Trigonal KInSe2 from first principles

This crystal was modelled from AgInSe2 (R-3m) by replacing Ag by K.

How was it computed?
Our DFT code relaxed the cell in PBEsol, with our DFT code's soft PAW datasets, plane waves to 420 eV, Gaussian smearing of 0.1 eV. A copy was also relaxed with the hybrid HSE06 (our DFT code), the machine-learned potential SevenNet-l3i5 and r2SCAN (our DFT code).

Computing times, on virtual CPUs of a shared AMD EPYC server
Method | k-points | One run
PBEsol (our DFT code) | 11×11×11 | 47 s on 1 CPU
r2SCAN (our DFT code) | 11×11×11 | 30 s on 1 CPU
mBEEF (VASP) | 11×11×11 | not given
HSE06 (our DFT code) | 10×10×10 | 42 s on 12 CPUs
RPA@r2SCAN (VASP) | n/a | not given
SevenNet-l3i5 | n/a | under 1 s on 1 CPU
One run is the wall time to compute the 4-atom cell from scratch, at fixed geometry with those k-points, plus any analysis of its bands, orbitals and charges, which differs between methods. The RPA's time for a cell covers about twenty starts of its program, on the primitive cell and several k-meshes, which count as one run.

What does the calculation predict?
Band gap (eV): PBEsol gives 1.13, HSE06 gives 1.97, r2SCAN gives 1.66
Formation energy (eV/atom): PBEsol gives −0.850, HSE06 gives −0.967, SevenNet-l3i5 gives −0.868, r2SCAN gives −1.056
Volume per atom (Å³): PBEsol gives 26.80, HSE06 gives 27.39, SevenNet-l3i5 gives 28.17, r2SCAN gives 27.36
Bulk modulus (GPa): PBEsol gives 40, HSE06 gives 40, SevenNet-l3i5 gives 33, r2SCAN gives 41
Harmonic-mean electron mass (m_e): PBEsol gives 0.136, HSE06 gives 0.162, r2SCAN gives 0.169
Harmonic-mean hole mass (m_e): PBEsol gives 0.53, HSE06 gives 0.54, r2SCAN gives 0.58
Shear modulus (GPa): PBEsol gives 21, HSE06 gives 21, SevenNet-l3i5 gives 15, r2SCAN gives 22

In PBEsol the gap is indirect; the valence edge is mainly Se p; the conduction edge is mainly K s, Se s and In s.

What is known of its stability?
At 0 K, PBEsol finds no imaginary vibration at the zone centre. The RPA's numerical error is about 5 meV per atom in a crystal with a clear gap and 15 in one without, or at times three times that, so it doesn't resolve smaller differences. In RPA@r2SCAN (VASP), at the PBEsol geometry and so with some strain energy, this crystal's formation energy from the elements is −1.036 eV/atom.

Where are the atoms?
The crystal is trigonal (R-3m). Its primitive cell in extended XYZ format, in Å:
4
Lattice="-2.0238 3.5054 0 2.0238 3.5054 0 -2.0238 -1.1685 -7.556" pbc="T T T"
Se 0 2.337 -2.276
Se -2.024 3.505 -5.28
K 0 0 0
In -2.024 1.168 -3.778

K has 6 Se at 3.26 Å; In has 6 Se at 2.78 Å.